Relaxed structures: MnFeNiGa

Hydrostatic pressure was applied to MnFeNiGa. The atoms and the lattice relaxed at each pressure.

MnFeNiGa (F-43m), spin-polarized, relaxed in SCAN (VASP):
{"group": "F-43m", "cell": {"a": 5.699}, "sites": [["Fe", "4c", 0.25, 0.25, 0.25], ["Ga", "4b", 0, 0, 0.5], ["Mn", "4a", 0, 0, 0], ["Ni", "4d", 0.25, 0.25, 0.75]]}

MnFeNiGa (F-43m), spin-polarized, relaxed in LDA (CP2K):
{"group": "F-43m", "cell": {"a": 5.616}, "sites": [["Fe", "4c", 0.25, 0.25, 0.25], ["Ga", "4b", 0, 0, 0.5], ["Mn", "4a", 0, 0, 0], ["Ni", "4d", 0.25, 0.25, 0.75]]}

MnFeNiGa (F-43m), at 2.5 GPa, spin-polarized, relaxed in r2SCAN (our DFT code):
{"group": "F-43m", "cell": {"a": 5.693}, "sites": [["Fe", "4c", 0.25, 0.25, 0.25], ["Ga", "4b", 0, 0, 0.5], ["Mn", "4a", 0, 0, 0], ["Ni", "4d", 0.25, 0.25, 0.75]]}

MnFeNiGa (F-43m), at 2.5 GPa, spin-polarized, relaxed in PBEsol (our DFT code):
{"group": "F-43m", "cell": {"a": 5.644}, "sites": [["Fe", "4c", 0.25, 0.25, 0.25], ["Ga", "4b", 0, 0, 0.5], ["Mn", "4a", 0, 0, 0], ["Ni", "4d", 0.25, 0.25, 0.75]]}

MnFeNiGa (F-43m), at 2.5 GPa, spin-polarized, relaxed in SCAN (VASP):
{"group": "F-43m", "cell": {"a": 5.672}, "sites": [["Fe", "4c", 0.25, 0.25, 0.25], ["Ga", "4b", 0, 0, 0.5], ["Mn", "4a", 0, 0, 0], ["Ni", "4d", 0.25, 0.25, 0.75]]}

MnFeNiGa (F-43m), at 2.5 GPa, spin-polarized, relaxed in HSE06 (our DFT code) (doubtful):
{"group": "F-43m", "cell": {"a": 5.89}, "sites": [["Fe", "4c", 0.25, 0.25, 0.25], ["Ga", "4b", 0, 0, 0.5], ["Mn", "4a", 0, 0, 0], ["Ni", "4d", 0.25, 0.25, 0.75]]}

MnFeNiGa (F-43m), at 5 GPa, spin-polarized, relaxed in r2SCAN (our DFT code):
{"group": "F-43m", "cell": {"a": 5.669}, "sites": [["Fe", "4c", 0.25, 0.25, 0.25], ["Ga", "4b", 0, 0, 0.5], ["Mn", "4a", 0, 0, 0], ["Ni", "4d", 0.25, 0.25, 0.75]]}

MnFeNiGa (F-43m), at 5 GPa, spin-polarized, relaxed in PBEsol (our DFT code):
{"group": "F-43m", "cell": {"a": 5.623}, "sites": [["Fe", "4c", 0.25, 0.25, 0.25], ["Ga", "4b", 0, 0, 0.5], ["Mn", "4a", 0, 0, 0], ["Ni", "4d", 0.25, 0.25, 0.75]]}

MnFeNiGa (F-43m), at 5 GPa, spin-polarized, relaxed in SCAN (VASP):
{"group": "F-43m", "cell": {"a": 5.65}, "sites": [["Fe", "4c", 0.25, 0.25, 0.25], ["Ga", "4b", 0, 0, 0.5], ["Mn", "4a", 0, 0, 0], ["Ni", "4d", 0.25, 0.25, 0.75]]}

MnFeNiGa (F-43m), at 5 GPa, spin-polarized, relaxed in HSE06 (our DFT code) (doubtful):
{"group": "F-43m", "cell": {"a": 5.855}, "sites": [["Fe", "4c", 0.25, 0.25, 0.25], ["Ga", "4b", 0, 0, 0.5], ["Mn", "4a", 0, 0, 0], ["Ni", "4d", 0.25, 0.25, 0.75]]}

MnFeNiGa (F-43m), at 10 GPa, spin-polarized, relaxed in r2SCAN (our DFT code):
{"group": "F-43m", "cell": {"a": 5.625}, "sites": [["Fe", "4c", 0.25, 0.25, 0.25], ["Ga", "4b", 0, 0, 0.5], ["Mn", "4a", 0, 0, 0], ["Ni", "4d", 0.25, 0.25, 0.75]]}

MnFeNiGa (F-43m), at 10 GPa, spin-polarized, relaxed in PBEsol (our DFT code):
{"group": "F-43m", "cell": {"a": 5.585}, "sites": [["Fe", "4c", 0.25, 0.25, 0.25], ["Ga", "4b", 0, 0, 0.5], ["Mn", "4a", 0, 0, 0], ["Ni", "4d", 0.25, 0.25, 0.75]]}

MnFeNiGa (F-43m), at 10 GPa, spin-polarized, relaxed in SCAN (VASP):
{"group": "F-43m", "cell": {"a": 5.612}, "sites": [["Fe", "4c", 0.25, 0.25, 0.25], ["Ga", "4b", 0, 0, 0.5], ["Mn", "4a", 0, 0, 0], ["Ni", "4d", 0.25, 0.25, 0.75]]}

MnFeNiGa (F-43m), at 10 GPa, spin-polarized, relaxed in HSE06 (our DFT code) (doubtful):
{"group": "F-43m", "cell": {"a": 5.785}, "sites": [["Fe", "4c", 0.25, 0.25, 0.25], ["Ga", "4b", 0, 0, 0.5], ["Mn", "4a", 0, 0, 0], ["Ni", "4d", 0.25, 0.25, 0.75]]}

MnFeNiGa (F-43m), at 10 GPa, spin-polarized, relaxed in LDA (CP2K):
{"group": "F-43m", "cell": {"a": 5.541}, "sites": [["Fe", "4c", 0.25, 0.25, 0.25], ["Ga", "4b", 0, 0, 0.5], ["Mn", "4a", 0, 0, 0], ["Ni", "4d", 0.25, 0.25, 0.75]]}
